Relaxed structures: BAlAsBi

Films of BAlAsBi with (11-20) faces were cut to different thicknesses. Each has the bulk's composition, and bare surfaces. Indices refer to the conventional cell of the ordered crystal (R3m). The in-plane lattice was held at the bulk's, and all atoms relaxed.

The (11-20) surface of BAlAsBi (R3m), 3.9 Å film, relaxed in PBEsol (GPAW):
8
Lattice="6.9141 0.0008 0 -2.2295 6.4232 0 0 0 14.9638" pbc="T T F"
As 5.351 0.85 6.23
Bi 1.236 4.218 6.358
B 1.533 6.413 7.111
Al 5.879 2.974 7.343
Al 4.764 6.186 7.621
B 2.647 3.202 7.852
Bi 2.35 1.006 8.606
As 4.236 4.061 8.733

The (11-20) surface of BAlAsBi (R3m), 5.9 Å film, relaxed in PBEsol (GPAW):
12
Lattice="6.9141 0.0008 0 -2.2295 6.4232 0 0 0 16.9277" pbc="T T F"
As 5.455 0.759 6.229
Bi 1.39 4.251 6.614
Al 5.858 3.008 6.959
B 1.907 6.383 7.616
Al 6.258 0.077 8.464
Bi 2.086 0.896 8.464
B 2.41 3.146 8.464
As 4.249 4.019 8.464
B 1.907 6.383 9.312
Al 5.858 3.008 9.969
Bi 1.39 4.251 10.314
As 5.455 0.759 10.698

The (11-20) surface of BAlAsBi (R3m), 7.9 Å film, relaxed in PBEsol (GPAW):
16
Lattice="6.9141 0.0008 0 -2.2295 6.4232 0 0 0 18.8915" pbc="T T F"
As 5.503 0.716 6.159
Bi 1.477 4.087 6.396
Al -0.989 2.99 7.028
B 1.597 6.373 6.956
Al 6.615 0.054 8.276
Bi 2.362 0.922 8.463
B 2.407 3.306 8.487
As 4.337 4.038 8.555
As 5.452 0.826 10.336
B 3.522 0.094 10.404
Bi 1.248 4.134 10.429
Al 5.5 3.266 10.616
B 2.712 3.161 11.935
Al -2.103 6.202 11.864
Bi 2.592 0.875 12.495
As 4.388 3.927 12.733
